Relaxed structures from a DFT study of interstitial Na in Ta3N5 (Cmcm)

They can include metastable forms and reference structures, such as a clean host or a free molecule. Learned potentials proposed many of the starting structures, and made any amorphous part.

A periodic cell (N50NaTa30, charge +1), relaxed in r2SCAN:
81
Lattice="0 -10.2616 0 0 0 10.2984 -9.6807 -5.1308 0" pbc="T T T"
Ta -7.744 -11.638 0.607
Ta -3.864 -11.615 0.604
Ta -5.787 -6.503 0.576
Ta -1.944 -6.484 0.606
Ta -0.018 -1.377 0.575
N -3.873 -7.094 0.747
N -1.942 -1.963 0.747
N -5.804 -12.221 0.755
N -7.747 -7.064 0.775
N -0.009 -7.09 0.76
N -9.644 -14.907 1.225
N -7.747 -9.782 1.212
N -3.878 -9.768 1.216
N -5.848 -4.641 1.227
N -1.94 -4.636 1.216
Ta -5.773 -13.319 2.565
N -7.748 -12.73 2.567
Ta -7.76 -8.284 2.566
Ta -3.911 -8.238 2.566
Ta -0.063 -8.19 2.565
N -5.825 -7.556 2.566
N -1.969 -7.538 2.567
Na -7.748 -5.204 2.568
Ta -1.929 -3.106 2.566
N -3.854 -2.406 2.567
N 0.001 -2.43 2.567
N -9.637 -14.907 3.912
N -7.74 -9.783 3.926
N -3.871 -9.769 3.919
N -5.852 -4.645 3.912
N -1.936 -4.638 3.92
N -5.806 -12.224 4.375
N -7.748 -7.067 4.359
N -3.874 -7.096 4.384
N -0.011 -7.092 4.37
N -1.943 -1.964 4.385
Ta -7.747 -11.638 4.53
Ta -3.866 -11.615 4.531
Ta -1.947 -6.484 4.531
Ta -5.79 -6.506 4.562
Ta -0.021 -1.376 4.561
Ta -7.743 -8.891 5.761
Ta -3.865 -8.888 5.765
Ta 0 -8.884 5.759
Ta -5.805 -3.751 5.76
Ta -1.94 -3.757 5.764
N -7.742 -13.41 5.899
N -9.674 -8.281 5.904
N -5.807 -8.281 5.904
N -1.93 -8.284 5.903
N -3.87 -3.157 5.905
N -7.749 -10.738 6.367
N -3.876 -10.737 6.371
N -5.784 -5.6 6.376
N -1.936 -5.606 6.37
N -0.025 -0.47 6.375
N -9.671 -12.959 7.718
N -5.806 -12.96 7.717
Ta -7.732 -12.272 7.718
Ta -3.86 -12.276 7.717
N -7.737 -7.821 7.718
N -3.864 -7.828 7.717
Ta -9.67 -7.144 7.718
Ta -5.792 -7.144 7.717
Ta -1.92 -7.144 7.718
N -1.93 -2.695 7.717
N -7.742 -10.737 9.066
N -3.869 -10.737 9.06
N -5.787 -5.601 9.056
N -1.932 -5.607 9.062
N -0.015 -0.471 9.056
N -7.743 -13.411 9.539
N -9.676 -8.282 9.532
N -5.808 -8.281 9.534
N -1.931 -8.286 9.533
N -3.872 -3.157 9.531
Ta -7.745 -8.889 9.67
Ta -3.867 -8.888 9.665
Ta -0.003 -8.883 9.671
Ta -5.808 -3.752 9.671
Ta -1.943 -3.757 9.666

A periodic cell (N100NaTa60, charge +1), relaxed in r2SCAN:
161
Lattice="5.8084 -5.1308 10.2984 5.8084 -5.1308 -10.2984 13.553 5.1308 0" pbc="T T T"
Ta 15.488 -1.367 -9.682
N 13.561 -1.974 -9.541
N 5.839 -4.652 -9.063
Na 7.745 -5.207 -7.724
Ta 9.732 -3.063 -7.725
Ta 13.572 -3.117 -7.724
N 11.646 -2.417 -7.724
N 15.498 -2.43 -7.724
N 5.841 -4.652 -6.384
N 9.648 -4.652 -6.383
N 13.56 -4.649 -6.373
N 15.483 0.484 -6.374
N 9.69 -1.967 -5.918
N 13.56 -1.974 -5.907
N 17.42 -1.973 -5.907
N 21.298 -1.936 -5.927
Ta 7.744 -1.374 -5.772
Ta 11.632 -1.363 -5.759
Ta 15.487 -1.367 -5.765
Ta 9.707 -6.513 -5.729
Ta 19.337 -1.383 -5.729
Ta 5.808 -3.76 -4.533
Ta 9.685 -3.759 -4.531
Ta 13.555 -3.766 -4.528
Ta 17.421 -3.768 -4.527
Ta 15.486 1.368 -4.532
N 3.872 -3.16 -4.393
N 7.745 -3.163 -4.398
N 11.618 -3.162 -4.391
N 15.49 -3.163 -4.385
N 19.364 -3.155 -4.389
N 13.55 1.972 -4.387
N 9.71 -5.608 -3.914
N 13.556 -5.617 -3.92
N 7.744 -0.49 -3.932
N 11.621 -0.481 -3.922
N 15.487 -0.482 -3.923
N 19.334 -0.476 -3.915
N 11.617 -7.838 -2.566
Ta 9.685 -7.15 -2.563
Ta 13.557 -7.151 -2.57
N 5.809 -2.707 -2.581
N 9.68 -2.706 -2.58
N 13.552 -2.704 -2.573
N 17.424 -2.702 -2.574
N 21.297 -2.697 -2.573
Ta 3.877 -2.02 -2.585
Ta 7.748 -2.02 -2.578
Ta 11.622 -2.021 -2.574
Ta 15.491 -2.018 -2.576
Ta 19.361 -2.019 -2.565
N 11.615 2.429 -2.574
N 15.489 2.433 -2.575
Ta 13.553 3.112 -2.583
N 9.677 -5.613 -1.224
N 13.555 -5.621 -1.216
N 17.431 -5.612 -1.228
N 21.297 -5.613 -1.225
N 3.902 -0.478 -1.236
N 7.75 -0.486 -1.229
N 11.618 -0.487 -1.226
N 15.489 -0.477 -1.228
N 19.362 -0.483 -1.224
N 9.68 -8.291 -0.756
N 13.554 -8.294 -0.751
N 3.873 -3.153 -0.76
N 7.746 -3.161 -0.764
N 11.617 -3.162 -0.762
N 15.486 -3.157 -0.761
N 19.358 -3.159 -0.761
N 9.681 1.968 -0.763
N 13.555 1.976 -0.76
Ta 11.615 -8.89 -0.617
Ta 5.815 -3.764 -0.621
Ta 9.681 -3.759 -0.62
Ta 13.55 -3.766 -0.618
Ta 17.421 -3.76 -0.621
Ta 21.293 -3.762 -0.618
Ta 7.746 1.365 -0.622
Ta 11.611 1.363 -0.622
Ta 15.489 1.37 -0.624
Ta 9.662 -6.492 0.615
Ta 13.554 -6.505 0.623
Ta 17.442 -6.493 0.61
Ta 3.9 -1.382 0.581
Ta 7.753 -1.369 0.617
Ta 11.62 -1.371 0.62
Ta 15.486 -1.378 0.613
Ta 19.353 -1.366 0.62
Ta 13.53 3.748 0.58
N 11.606 -7.096 0.771
N 15.499 -7.097 0.769
N 5.817 -1.971 0.757
N 9.683 -1.972 0.76
N 13.552 -1.977 0.761
N 17.42 -1.971 0.76
N 21.286 -1.97 0.759
N 11.612 3.158 0.758
N 15.49 3.196 0.778
N 13.551 -4.656 1.228
N 5.8 -4.644 1.224
N 9.67 -4.646 1.224
N 17.427 -4.647 1.224
N 21.289 -4.647 1.225
N 3.841 0.479 1.235
N 7.751 0.482 1.224
N 11.621 0.482 1.224
N 15.486 0.482 1.216
Ta 11.56 -8.194 2.573
N 13.555 -7.613 2.574
N 9.652 -7.549 2.574
Ta 5.801 -3.111 2.574
Ta 9.675 -3.111 2.574
Ta 13.547 -3.117 2.574
Ta 17.413 -3.114 2.574
Ta 21.271 -3.114 2.574
N 3.868 -2.423 2.574
N 7.744 -2.428 2.574
N 11.617 -2.431 2.574
N 15.485 -2.428 2.574
N 19.351 -2.426 2.574
Ta 11.625 2.014 2.574
Ta 15.488 1.979 2.574
N 13.562 2.705 2.574
N 13.553 -4.656 3.922
N 5.803 -4.645 3.926
N 9.673 -4.646 3.925
N 17.428 -4.647 3.926
N 11.623 0.482 3.926
N 15.488 0.482 3.933
N 11.606 -7.097 4.378
N 5.816 -1.971 4.391
N 9.683 -1.972 4.39
N 13.552 -1.977 4.388
N 17.419 -1.972 4.389
N 21.286 -1.97 4.39
Ta 9.662 -6.493 4.535
Ta 7.752 -1.368 4.533
Ta 11.619 -1.371 4.53
Ta 15.485 -1.378 4.537
Ta 19.353 -1.366 4.53
Ta 5.815 -3.765 5.77
Ta 9.682 -3.759 5.769
Ta 13.551 -3.766 5.767
Ta 17.423 -3.76 5.769
Ta 15.49 1.37 5.773
N 3.873 -3.154 5.911
N 7.746 -3.162 5.915
N 11.617 -3.162 5.912
N 15.487 -3.157 5.911
N 9.676 -5.613 6.373
N 11.617 -0.487 6.375
N 15.488 -0.477 6.377
N 19.36 -0.483 6.374
N 9.68 -2.706 7.731
N 13.553 -2.704 7.724
Ta 11.622 -2.021 7.725
Ta 15.491 -2.018 7.726
N 19.337 -0.476 9.064
N 11.618 -3.162 9.541
Ta 9.684 -3.76 9.679

A periodic cell (N50NaTa30, charge +1), relaxed in HSE06:
81
Lattice="0 -10.2616 0 0 0 10.2984 -9.6807 -5.1308 0" pbc="T T T"
Ta -7.743 -11.641 0.606
Ta -3.863 -11.618 0.603
Ta -5.786 -6.506 0.575
Ta -1.943 -6.487 0.605
Ta -0.018 -1.38 0.575
N -5.804 -12.231 0.76
N -7.747 -7.074 0.78
N -3.872 -7.104 0.752
N -0.008 -7.1 0.765
N -1.941 -1.972 0.752
N -9.645 -14.909 1.216
N -7.748 -9.785 1.204
N -3.879 -9.771 1.208
N -5.849 -4.644 1.218
N -1.941 -4.639 1.208
N -7.746 -12.735 2.566
Ta -7.758 -8.292 2.566
Ta -3.909 -8.246 2.566
Ta -0.062 -8.198 2.565
N -9.678 -7.566 2.566
N -5.823 -7.561 2.566
N -1.966 -7.543 2.566
Na -7.748 -5.204 2.568
Ta -5.771 -3.067 2.565
Ta -1.928 -3.115 2.566
N -3.852 -2.411 2.566
N -9.637 -14.91 3.92
N -7.74 -9.785 3.934
N -3.871 -9.771 3.927
N -5.853 -4.647 3.92
N -1.936 -4.64 3.928
N -5.805 -12.233 4.371
N -7.747 -7.076 4.354
N -3.873 -7.105 4.379
N -0.009 -7.102 4.366
N -1.942 -1.973 4.38
Ta -7.745 -11.641 4.531
Ta -3.865 -11.618 4.532
Ta -1.945 -6.487 4.532
Ta -5.789 -6.509 4.564
Ta -0.02 -1.379 4.562
Ta -7.744 -8.888 5.76
Ta -3.866 -8.885 5.763
Ta -0.001 -8.881 5.758
Ta -1.942 -3.754 5.763
Ta -5.807 -3.749 5.759
N -7.743 -13.401 5.904
N -9.675 -8.271 5.908
N -5.808 -8.272 5.909
N -1.931 -8.275 5.908
N -3.872 -3.147 5.909
N -7.748 -10.736 6.359
N -3.875 -10.735 6.363
N -5.783 -5.598 6.368
N -1.935 -5.604 6.362
N -0.024 -0.468 6.367
N -9.673 -12.953 7.718
N -5.808 -12.955 7.718
Ta -7.733 -12.263 7.719
Ta -3.862 -12.268 7.718
N -7.74 -7.816 7.719
N -3.866 -7.823 7.718
Ta -9.671 -7.135 7.718
Ta -5.793 -7.135 7.718
Ta -1.921 -7.136 7.718
N -1.933 -2.69 7.718
N -7.741 -10.734 9.074
N -3.868 -10.735 9.069
N -5.785 -5.599 9.064
N -1.931 -5.604 9.07
N -0.014 -0.468 9.065
N -7.743 -13.401 9.534
N -9.676 -8.272 9.527
N -5.809 -8.271 9.529
N -1.932 -8.276 9.528
N -3.873 -3.147 9.526
Ta -7.746 -8.886 9.671
Ta -3.868 -8.884 9.666
Ta -0.004 -8.88 9.672
Ta -1.944 -3.753 9.667
Ta -5.809 -3.749 9.672

A periodic cell (N50NaTa30, net moment 1 μB), relaxed in HSE06:
81
Lattice="0 -10.2616 0 0 0 10.2984 -9.6807 -5.1308 0" pbc="T T T"
Ta -7.743 -11.651 0.609
Ta -3.863 -11.625 0.604
Ta -5.781 -6.508 0.571
Ta -1.94 -6.488 0.605
Ta -0.018 -1.382 0.571
N -3.876 -7.106 0.747
N -5.799 -12.226 0.769
N -7.744 -7.071 0.78
N -0.014 -7.099 0.763
N -1.933 -1.97 0.756
N -9.65 -14.906 1.218
N -7.75 -9.784 1.204
N -3.878 -9.772 1.209
N -5.846 -4.643 1.219
N -1.939 -4.64 1.207
Ta -5.769 -13.317 2.567
N -7.746 -12.735 2.568
Ta -7.753 -8.285 2.567
Ta -3.902 -8.244 2.567
Ta -0.064 -8.191 2.564
N -9.672 -7.563 2.568
N -5.819 -7.56 2.565
N -1.97 -7.542 2.567
Na -7.747 -5.206 2.567
Ta -1.926 -3.112 2.566
N -3.843 -2.413 2.567
N -9.644 -14.908 3.916
N -7.751 -9.784 3.935
N -3.876 -9.771 3.928
N -5.853 -4.645 3.918
N -1.938 -4.641 3.927
N -5.798 -12.226 4.368
N -7.746 -7.075 4.358
N -3.876 -7.106 4.387
N -0.012 -7.101 4.371
N -1.934 -1.971 4.378
Ta -7.745 -11.649 4.53
Ta -3.863 -11.623 4.533
Ta -1.941 -6.489 4.532
Ta -5.781 -6.507 4.563
Ta -0.016 -1.382 4.564
Ta -7.749 -8.891 5.763
Ta -3.868 -8.884 5.765
Ta 0 -8.874 5.755
Ta -1.948 -3.752 5.766
Ta -5.806 -3.74 5.763
N -7.748 -13.399 5.897
N -9.671 -8.27 5.901
N -5.812 -8.27 5.907
N -1.939 -8.279 5.91
N -3.869 -3.144 5.895
N -7.739 -10.74 6.361
N -3.869 -10.738 6.363
N -5.78 -5.595 6.367
N -1.934 -5.605 6.362
N -0.018 -0.467 6.367
N -5.809 -12.958 7.716
Ta -7.732 -12.276 7.719
Ta -3.865 -12.276 7.718
N -7.742 -7.816 7.718
N -3.876 -7.828 7.717
N 0 -7.827 7.715
Ta -9.677 -7.139 7.716
Ta -5.801 -7.139 7.718
Ta -1.924 -7.146 7.716
N -1.927 -2.697 7.717
N -7.744 -10.739 9.074
N -3.867 -10.738 9.069
N -5.784 -5.595 9.064
N -1.936 -5.606 9.068
N -0.014 -0.466 9.064
N -7.747 -13.397 9.537
N -9.672 -8.27 9.534
N -5.813 -8.272 9.525
N -1.939 -8.279 9.523
N -3.869 -3.143 9.537
Ta -7.751 -8.89 9.673
Ta -3.867 -8.882 9.67
Ta -0.001 -8.872 9.67
Ta -1.949 -3.751 9.662
Ta -5.809 -3.738 9.671

A periodic cell (N50NaTa30, charge +1), relaxed in DD-RSH-CAM:
81
Lattice="0 -10.2616 0 0 0 10.2984 -9.6807 -5.1308 0" pbc="T T T"
Ta -7.742 -11.641 0.607
Ta -3.863 -11.618 0.605
Ta -5.786 -6.507 0.576
Ta -1.942 -6.487 0.606
Ta -0.017 -1.381 0.576
N -5.804 -12.232 0.761
N -7.747 -7.075 0.781
N -3.872 -7.105 0.754
N -0.008 -7.101 0.766
N -1.941 -1.973 0.753
N -9.645 -14.91 1.216
N -7.748 -9.786 1.203
N -3.879 -9.772 1.207
N -5.849 -4.645 1.218
N -1.941 -4.64 1.207
N -7.746 -12.737 2.566
Ta -7.759 -8.295 2.566
Ta -3.91 -8.249 2.566
Ta -0.062 -8.201 2.565
N -9.678 -7.568 2.566
N -5.823 -7.563 2.566
N -1.966 -7.545 2.566
Na -7.748 -5.204 2.568
Ta -5.772 -3.069 2.565
Ta -1.929 -3.117 2.566
N -3.852 -2.413 2.566
N -9.637 -14.91 3.921
N -7.74 -9.786 3.935
N -3.871 -9.772 3.928
N -5.852 -4.648 3.92
N -1.936 -4.641 3.928
N -5.805 -12.234 4.37
N -7.748 -7.077 4.353
N -3.873 -7.106 4.378
N -0.009 -7.103 4.365
N -1.942 -1.974 4.379
Ta -7.745 -11.641 4.53
Ta -3.865 -11.618 4.532
Ta -1.945 -6.488 4.531
Ta -5.789 -6.509 4.562
Ta -0.02 -1.379 4.561
Ta -7.744 -8.888 5.761
Ta -3.866 -8.885 5.764
Ta -0.001 -8.881 5.759
Ta -1.942 -3.754 5.764
Ta -5.807 -3.748 5.76
N -7.743 -13.4 5.905
N -9.675 -8.27 5.909
N -5.808 -8.271 5.91
N -1.931 -8.274 5.909
N -3.871 -3.146 5.911
N -7.749 -10.735 6.359
N -3.876 -10.734 6.362
N -5.784 -5.597 6.368
N -1.936 -5.603 6.361
N -0.025 -0.467 6.367
N -9.673 -12.951 7.718
N -5.808 -12.953 7.718
Ta -7.732 -12.261 7.719
Ta -3.861 -12.265 7.718
N -7.739 -7.814 7.719
N -3.866 -7.821 7.718
Ta -9.671 -7.133 7.718
Ta -5.793 -7.133 7.718
Ta -1.921 -7.133 7.718
N -1.933 -2.687 7.718
N -7.741 -10.734 9.074
N -3.868 -10.734 9.069
N -5.785 -5.598 9.064
N -1.931 -5.603 9.07
N -0.014 -0.467 9.065
N -7.743 -13.4 9.532
N -9.676 -8.271 9.526
N -5.809 -8.27 9.527
N -1.932 -8.275 9.527
N -3.872 -3.146 9.525
Ta -7.746 -8.885 9.67
Ta -3.868 -8.884 9.665
Ta -0.004 -8.88 9.671
Ta -1.945 -3.753 9.666
Ta -5.809 -3.749 9.671

A periodic cell (N50NaTa30, net moment 1 μB), relaxed in DD-RSH-CAM:
81
Lattice="0 -10.2616 0 0 0 10.2984 -9.6807 -5.1308 0" pbc="T T T"
Ta -7.743 -11.65 0.61
Ta -3.863 -11.625 0.605
Ta -5.781 -6.509 0.572
Ta -1.94 -6.489 0.606
Ta -0.018 -1.382 0.572
N -3.876 -7.107 0.749
N -5.799 -12.227 0.77
N -7.745 -7.071 0.782
N -0.013 -7.1 0.765
N -1.933 -1.971 0.758
N -9.648 -14.908 1.219
N -7.75 -9.784 1.204
N -3.878 -9.773 1.208
N -5.848 -4.644 1.219
N -1.939 -4.641 1.207
N -7.746 -12.738 2.568
Ta -7.753 -8.287 2.567
Ta -3.902 -8.247 2.567
Ta -0.065 -8.193 2.564
N -9.673 -7.565 2.568
N -5.819 -7.562 2.565
N -1.969 -7.545 2.566
Na -7.747 -5.206 2.567
Ta -5.77 -3.058 2.566
Ta -1.926 -3.115 2.566
N -3.844 -2.416 2.567
N -9.642 -14.91 3.916
N -7.751 -9.784 3.935
N -3.876 -9.772 3.929
N -5.854 -4.646 3.918
N -1.938 -4.642 3.928
N -5.798 -12.227 4.366
N -7.746 -7.076 4.356
N -3.876 -7.108 4.385
N -0.012 -7.102 4.369
N -1.934 -1.972 4.376
Ta -7.745 -11.648 4.529
Ta -3.863 -11.623 4.532
Ta -1.941 -6.49 4.53
Ta -5.781 -6.508 4.562
Ta -0.016 -1.383 4.563
Ta -7.749 -8.891 5.764
Ta -3.868 -8.884 5.765
Ta 0 -8.874 5.755
Ta -1.949 -3.752 5.767
Ta -5.807 -3.741 5.763
N -7.748 -13.397 5.899
N -9.672 -8.269 5.902
N -5.812 -8.269 5.908
N -1.938 -8.278 5.911
N -3.869 -3.143 5.897
N -7.739 -10.738 6.361
N -3.869 -10.737 6.362
N -5.78 -5.594 6.366
N -1.934 -5.604 6.362
N -0.018 -0.466 6.366
N -5.809 -12.956 7.717
Ta -7.731 -12.273 7.719
Ta -3.864 -12.273 7.718
N -7.742 -7.814 7.718
N -3.876 -7.826 7.717
N 0 -7.825 7.715
Ta -9.676 -7.136 7.716
Ta -5.801 -7.136 7.718
Ta -1.923 -7.143 7.716
N -1.928 -2.695 7.717
N -7.744 -10.738 9.074
N -3.867 -10.737 9.069
N -5.784 -5.594 9.065
N -1.936 -5.604 9.069
N -0.014 -0.465 9.065
N -7.746 -13.396 9.535
N -9.672 -8.269 9.533
N -5.813 -8.271 9.524
N -1.939 -8.278 9.521
N -3.869 -3.143 9.536
Ta -7.751 -8.889 9.672
Ta -3.868 -8.882 9.669
Ta -0.001 -8.872 9.67
Ta -1.95 -3.751 9.661
Ta -5.809 -3.738 9.671
